Relaxed structures: In3Ga2P2As3

In In3Ga2P2As3, one Ga atom in 6 (next to 4 As) was replaced by B, Ge or Sn. All runs used one cell of 30 atoms, in which the atoms and the lattice relaxed.

In3Ga2P2As3 (Imm2), relaxed in r2SCAN:
{"group": "Imm2", "cell": {"a": 4.121, "b": 4.131, "c": 29.41}, "sites": [["As", "2b", 0, 0.5, 0.0029], ["As", "2b", 0, 0.5, 0.1986], ["As", "2b", 0, 0.5, 0.7921], ["Ga", "2a", 0, 0, 0.1518], ["Ga", "2a", 0, 0, 0.7456], ["In", "2a", 0, 0, 0.3468], ["In", "2a", 0, 0, 0.5572], ["In", "2a", 0, 0, 0.9488], ["P", "2b", 0, 0.5, 0.3977], ["P", "2b", 0, 0.5, 0.6085]]}

In3Ga2P2As3 (Imm2), relaxed in r2SCAN+rVV10:
{"group": "Imm2", "cell": {"a": 4.105, "b": 4.115, "c": 29.305}, "sites": [["As", "2b", 0, 0.5, 0.0029], ["As", "2b", 0, 0.5, 0.1986], ["As", "2b", 0, 0.5, 0.792], ["Ga", "2a", 0, 0, 0.1519], ["Ga", "2a", 0, 0, 0.7456], ["In", "2a", 0, 0, 0.3468], ["In", "2a", 0, 0, 0.5572], ["In", "2a", 0, 0, 0.9488], ["P", "2b", 0, 0.5, 0.3977], ["P", "2b", 0, 0.5, 0.6085]]}

In3Ga2P2As3 (Imm2), relaxed in HSEsol:
{"group": "Imm2", "cell": {"a": 4.087, "b": 4.096, "c": 29.135}, "sites": [["As", "2b", 0, 0.5, 0.0028], ["As", "2b", 0, 0.5, 0.1986], ["As", "2b", 0, 0.5, 0.7924], ["Ga", "2a", 0, 0, 0.1517], ["Ga", "2a", 0, 0, 0.7458], ["In", "2a", 0, 0, 0.347], ["In", "2a", 0, 0, 0.557], ["In", "2a", 0, 0, 0.9488], ["P", "2b", 0, 0.5, 0.3978], ["P", "2b", 0, 0.5, 0.6081]]}

B substituting for Ga (next to 4 As) in In3Ga2P2As3 (Imm2), 1 in 6, relaxed in r2SCAN:
30
Lattice="4.085 4.0737 0 4.0842 -8.1466 0 2.0425 2.0368 -14.5988" pbc="T T T"
As 6.114 -6.1 -14.511
As 6.127 -2.036 -14.515
As 6.14 2.027 -14.511
In 6.105 -4.065 -12.898
In 6.149 -0.008 -12.898
In 6.127 4.074 -12.899
P 4.107 0.025 -11.389
P 4.062 4.049 -11.389
P 8.169 0.001 -11.339
Ga 8.187 -2.079 -10.094
Ga 4.066 -1.994 -10.094
Ga 4.085 2.037 -10.059
As 6.127 -2.036 -8.761
As 2.042 1.816 -8.65
As 6.127 2.258 -8.65
Ga 6.195 -4.139 -7.421
B 2.042 0 -7.448
Ga 6.059 0.066 -7.421
As 3.837 -0.001 -6.238
As 4.333 4.075 -6.238
As 4.084 -4.073 -6.09
In 4.085 2.037 -4.598
In 4.13 -6.147 -4.538
In 4.039 -1.999 -4.538
P 6.127 -2.036 -3.075
P 2.008 -2.05 -3.027
P 2.076 2.05 -3.027
In 6.118 -4.057 -1.527
In 2.042 0 -1.514
In 6.136 -0.015 -1.527

B substituting for Ga (next to 4 As) in In3Ga2P2As3 (Imm2), 1 in 6, relaxed in PBEsol:
30
Lattice="4.0724 4.0604 0 4.071 -8.1194 0 2.0362 2.0302 -14.5337" pbc="T T T"
As 6.108 -2.029 -14.452
As 6.093 -6.078 -14.447
As 6.123 2.02 -14.447
In 6.084 -4.049 -12.838
In 6.131 -0.009 -12.838
In 6.108 4.061 -12.84
P 4.095 0.027 -11.34
P 8.144 0.001 -11.286
P 4.049 4.034 -11.34
Ga 8.164 -2.073 -10.049
Ga 4.051 -1.986 -10.049
Ga 4.072 2.03 -10.011
As 6.108 -2.029 -8.722
As 2.036 1.8 -8.605
As 6.108 2.261 -8.605
Ga 6.179 -4.129 -7.386
B 2.036 0 -7.413
Ga 6.036 0.07 -7.386
As 3.816 -0.002 -6.214
As 4.329 4.063 -6.214
As 4.071 -4.059 -6.061
In 4.072 2.03 -4.58
In 4.12 -6.128 -4.515
In 4.023 -1.991 -4.515
P 6.108 -2.029 -3.066
P 1.999 -2.043 -3.014
P 2.073 2.044 -3.014
In 6.098 -4.042 -1.525
In 2.036 0 -1.509
In 6.117 -0.017 -1.525

B substituting for Ga (next to 4 As) in In3Ga2P2As3 (Imm2), 1 in 6, relaxed in HSEsol:
30
Lattice="4.0501 4.0396 0 4.0486 -8.0777 0 2.0251 2.0198 -14.4569" pbc="T T T"
As 6.061 -6.048 -14.373
As 6.074 -2.019 -14.377
As 6.088 2.01 -14.373
In 6.052 -4.03 -12.777
In 6.096 -0.008 -12.777
In 6.075 4.04 -12.778
P 4.072 0.026 -11.285
P 4.028 4.014 -11.285
P 8.099 0.001 -11.235
Ga 8.119 -2.061 -9.997
Ga 4.029 -1.977 -9.997
Ga 4.05 2.02 -9.96
As 6.074 -2.019 -8.675
As 2.025 1.795 -8.56
As 6.075 2.245 -8.56
B 2.025 0 -7.37
Ga 6.143 -4.106 -7.345
Ga 6.005 0.068 -7.345
As 3.801 -0.001 -6.173
As 4.299 4.041 -6.173
As 4.049 -4.039 -6.025
In 4.05 2.02 -4.552
In 4.095 -6.096 -4.491
In 4.004 -1.981 -4.491
P 1.99 -2.033 -2.997
P 6.074 -2.019 -3.046
P 2.06 2.034 -2.997
In 6.066 -4.022 -1.514
In 2.025 0 -1.501
In 6.083 -0.016 -1.514

B substituting for Ga (next to 4 As) in In3Ga2P2As3 (Imm2), 1 in 6, relaxed in HSE06:
30
Lattice="4.0877 4.0771 0 4.0855 -8.152 0 2.0438 2.0385 -14.5894" pbc="T T T"
As 6.117 -6.104 -14.505
As 6.13 -2.037 -14.509
As 6.144 2.029 -14.505
In 6.108 -4.067 -12.894
In 6.152 -0.008 -12.894
In 6.131 4.077 -12.896
P 4.109 0.026 -11.391
P 4.065 4.051 -11.391
P 8.174 0.001 -11.341
Ga 8.193 -2.08 -10.09
Ga 4.067 -1.994 -10.09
Ga 4.087 2.039 -10.052
As 6.13 -2.037 -8.755
As 2.044 1.809 -8.637
As 6.131 2.269 -8.637
Ga 6.2 -4.143 -7.412
B 2.043 0 -7.436
Ga 6.06 0.069 -7.412
As 3.833 -0.001 -6.228
As 4.341 4.078 -6.228
As 4.086 -4.076 -6.078
In 4.087 2.039 -4.591
In 4.133 -6.151 -4.53
In 4.04 -2.001 -4.53
P 6.13 -2.037 -3.072
P 2.009 -2.052 -3.024
P 2.078 2.052 -3.024
In 6.122 -4.059 -1.529
In 2.043 0 -1.515
In 6.138 -0.015 -1.529

Ge substituting for Ga (next to 4 As) in In3Ga2P2As3 (Imm2), 1 in 6, relaxed in r2SCAN:
30
Lattice="4.1517 4.1417 0 4.1518 -8.2836 0 2.0758 2.0708 -14.7148" pbc="T T T"
As 6.228 -2.071 -14.628
As 2.077 2.07 -14.629
As 6.227 2.071 -14.629
In 6.228 -4.143 -13.036
In 6.227 0.001 -13.036
In 6.228 4.142 -13.037
P 4.149 -0.003 -11.528
P 8.303 0 -11.53
P 4.154 4.145 -11.528
Ga 4.164 -2.071 -10.263
Ga 8.291 -2.071 -10.263
Ga 4.152 2.071 -10.268
As 6.226 -6.173 -8.891
As 6.228 -2.071 -8.875
As 6.23 2.031 -8.891
Ga 6.211 -4.127 -7.488
Ge 2.076 0 -7.48
Ga 6.245 -0.015 -7.488
As 4.152 -4.142 -6.118
As 8.261 -4.141 -6.098
As 4.195 -0.001 -6.098
In 4.148 -6.199 -4.494
In 4.155 -2.084 -4.494
In 4.152 2.071 -4.486
P 6.224 -6.215 -3.006
P 2.08 -2.069 -3.006
P 6.228 -2.071 -3
In 6.229 -4.143 -1.501
In 2.076 0 -1.501
In 6.226 0.001 -1.501

Ge substituting for Ga (next to 4 As) in In3Ga2P2As3 (Imm2), 1 in 6, relaxed in PBEsol:
30
Lattice="4.138 4.1274 0 4.1381 -8.2549 0 2.069 2.0637 -14.6624" pbc="T T T"
As 6.207 -2.064 -14.577
As 2.069 2.064 -14.577
As 6.207 2.064 -14.577
In 6.206 -4.128 -12.988
In 6.209 0.001 -12.988
In 6.207 4.127 -12.99
P 8.277 -4.125 -11.49
P 4.137 -0.002 -11.49
P 8.276 0 -11.489
Ga 4.151 -2.062 -10.232
Ga 8.263 -2.066 -10.232
Ga 4.138 2.064 -10.237
As 6.204 -6.159 -8.861
As 6.21 2.031 -8.861
As 6.207 -2.064 -8.846
Ga 6.19 -4.114 -7.461
Ge 2.069 0 -7.452
Ga 6.224 -0.014 -7.461
As 4.138 -4.127 -6.09
As 8.238 -4.127 -6.075
As 4.176 -0.001 -6.075
In 4.136 -6.178 -4.473
In 4.14 -2.077 -4.473
In 4.138 2.064 -4.465
P 6.204 -6.193 -2.993
P 2.072 -2.062 -2.993
P 6.207 -2.064 -2.99
In 6.208 -4.128 -1.498
In 2.069 0 -1.496
In 6.206 0 -1.498

Sn substituting for Ga (next to 4 As) in In3Ga2P2As3 (Imm2), 1 in 6, relaxed in r2SCAN:
30
Lattice="4.1689 4.1703 0 4.1698 -8.3416 0 2.0844 2.0852 -14.7624" pbc="T T T"
As 6.254 -2.086 -14.672
As 2.09 2.081 -14.672
As 6.248 2.089 -14.672
In 6.261 -4.175 -13.091
In 6.247 0.003 -13.091
In 6.253 4.17 -13.09
P 8.347 -4.157 -11.582
P 4.16 -0.014 -11.582
P 8.338 -0.001 -11.6
Ga 4.169 2.085 -10.361
Ga 4.193 -2.102 -10.338
Ga 8.315 -2.07 -10.338
As 6.251 -6.13 -8.991
As 6.257 1.958 -8.991
As 6.254 -2.086 -8.921
Ga 6.21 -4.129 -7.524
Sn 2.085 0 -7.499
Ga 6.298 -0.042 -7.524
As 4.17 -4.171 -6.128
As 8.193 -4.171 -6.039
As 4.315 -0.001 -6.039
In 4.152 -6.224 -4.479
In 4.187 -2.118 -4.479
In 4.169 2.085 -4.441
P 6.237 -6.262 -2.992
P 2.102 -2.08 -2.992
P 6.254 -2.086 -2.976
In 6.259 -4.175 -1.49
In 2.085 0 -1.494
In 6.249 0.003 -1.49

Sn substituting for Ga (next to 4 As) in In3Ga2P2As3 (Imm2), 1 in 6, relaxed in PBEsol:
30
Lattice="4.1514 4.1565 0 4.1524 -8.3141 0 2.0757 2.0783 -14.7194" pbc="T T T"
As 6.228 -2.079 -14.629
As 2.081 2.074 -14.63
As 6.222 2.082 -14.63
In 6.233 -4.161 -13.053
In 6.222 0.003 -13.053
In 6.227 4.156 -13.052
P 8.311 -4.144 -11.552
P 4.145 -0.014 -11.552
P 8.303 -0.001 -11.567
Ga 4.178 -2.092 -10.315
Ga 8.277 -2.066 -10.315
Ga 4.152 2.078 -10.339
As 6.224 -6.116 -8.969
As 6.232 1.958 -8.969
As 6.228 -2.079 -8.898
Ga 6.185 -4.119 -7.503
Sn 2.076 0 -7.475
Ga 6.271 -0.039 -7.503
As 4.152 -4.157 -6.104
As 8.162 -4.157 -6.016
As 4.294 -0.001 -6.016
In 4.136 -6.202 -4.459
In 4.168 -2.112 -4.459
In 4.152 2.078 -4.422
P 6.211 -6.24 -2.979
P 2.093 -2.074 -2.979
P 6.228 -2.079 -2.965
In 6.232 -4.161 -1.488
In 2.076 0 -1.492
In 6.223 0.003 -1.488

Sn substituting for Ga (next to 4 As) in In3Ga2P2As3 (Imm2), 1 in 6, relaxed in r2SCAN+rVV10:
30
Lattice="4.1533 4.157 0 4.1542 -8.315 0 2.0767 2.0785 -14.6767" pbc="T T T"
As 6.231 -2.079 -14.584
As 2.082 2.074 -14.585
As 6.225 2.082 -14.585
In 6.238 -4.162 -13.01
In 6.223 0.003 -13.01
In 6.23 4.157 -13.009
P 8.317 -4.145 -11.508
P 4.145 -0.013 -11.508
P 8.307 -0.001 -11.527
Ga 4.178 -2.095 -10.276
Ga 8.283 -2.063 -10.276
Ga 4.153 2.078 -10.299
As 6.228 -6.107 -8.938
As 6.231 -2.079 -8.868
As 6.234 1.948 -8.938
Ga 6.188 -4.115 -7.483
Sn 2.077 0 -7.464
Ga 6.273 -0.043 -7.483
As 4.154 -4.158 -6.098
As 8.165 -4.157 -6.009
As 4.296 -0.001 -6.009
In 4.138 -6.203 -4.457
In 4.17 -2.112 -4.457
In 4.153 2.078 -4.42
P 6.214 -6.242 -2.977
P 2.093 -2.074 -2.977
P 6.231 -2.079 -2.962
In 6.235 -4.161 -1.482
In 2.077 0 -1.486
In 6.226 0.003 -1.482
